Relaxed structures: Hf4TiW

In Hf4TiW, every W atom was replaced by V, Cr, Mo or Ta. Each began in the structure of Hf4TiW, and the atoms and the lattice relaxed within its symmetry.

Hf4TiW (Amm2), relaxed in N12 (VASP):
{"group": "Amm2", "cell": {"a": 3.324, "b": 4.839, "c": 14.715}, "sites": [["Hf", "2a", 0, 0, 0.354], ["Hf", "2a", 0, 0, 0.6491], ["Hf", "2a", 0, 0, 0.998], ["Hf", "2b", 0.5, 0, 0.1779], ["Ti", "2b", 0.5, 0, 0.8195], ["W", "2b", 0.5, 0, 0.5016]]}

Hf4TiV (Amm2), spin-polarized, unstable to distortion according to a learned potential, relaxed in PBEsol (our DFT code):
{"group": "Amm2", "cell": {"a": 3.261, "b": 4.817, "c": 14.834}, "sites": [["Hf", "2a", 0, 0, 0.3552], ["Hf", "2a", 0, 0, 0.6461], ["Hf", "2a", 0, 0, 0.997], ["Hf", "2b", 0.5, 0, 0.1811], ["Ti", "2b", 0.5, 0, 0.8199], ["V", "2b", 0.5, 0, 0.5006]]}

Hf4TiV (Amm2), spin-polarized, unstable to distortion according to a learned potential, relaxed in N12 (VASP):
{"group": "Amm2", "cell": {"a": 3.282, "b": 4.861, "c": 14.578}, "sites": [["Hf", "2a", 0, 0, 0.3538], ["Hf", "2a", 0, 0, 0.6494], ["Hf", "2a", 0, 0, 0.9968], ["Hf", "2b", 0.5, 0, 0.1766], ["Ti", "2b", 0.5, 0, 0.8204], ["V", "2b", 0.5, 0, 0.5029]]}

Hf4TiCr (Amm2), relaxed in PBEsol (our DFT code):
{"group": "Amm2", "cell": {"a": 3.232, "b": 4.774, "c": 14.747}, "sites": [["Cr", "2b", 0.5, 0, 0.4998], ["Hf", "2a", 0, 0, 0.3618], ["Hf", "2a", 0, 0, 0.6383], ["Hf", "2a", 0, 0, 0.9974], ["Hf", "2b", 0.5, 0, 0.1843], ["Ti", "2b", 0.5, 0, 0.8184]]}

Hf4TiMo (Amm2), relaxed in PBEsol (our DFT code):
{"group": "Amm2", "cell": {"a": 3.296, "b": 4.808, "c": 14.879}, "sites": [["Hf", "2a", 0, 0, 0.356], ["Hf", "2a", 0, 0, 0.6447], ["Hf", "2a", 0, 0, 0.9975], ["Hf", "2b", 0.5, 0, 0.1822], ["Mo", "2b", 0.5, 0, 0.5], ["Ti", "2b", 0.5, 0, 0.8195]]}

Hf4TiMo (Amm2), relaxed in N12 (VASP):
{"group": "Amm2", "cell": {"a": 3.31, "b": 4.859, "c": 14.681}, "sites": [["Hf", "2a", 0, 0, 0.3554], ["Hf", "2a", 0, 0, 0.6474], ["Hf", "2a", 0, 0, 0.9982], ["Hf", "2b", 0.5, 0, 0.1788], ["Mo", "2b", 0.5, 0, 0.5011], ["Ti", "2b", 0.5, 0, 0.8191]]}

Hf4TiTa (Amm2), unstable to distortion according to a learned potential, relaxed in PBEsol (our DFT code):
{"group": "Amm2", "cell": {"a": 3.098, "b": 5.067, "c": 15.255}, "sites": [["Hf", "2a", 0, 0, 0.3424], ["Hf", "2a", 0, 0, 0.6647], ["Hf", "2a", 0, 0, 0.9934], ["Hf", "2b", 0.5, 0, 0.1682], ["Ta", "2b", 0.5, 0, 0.5037], ["Ti", "2b", 0.5, 0, 0.8277]]}
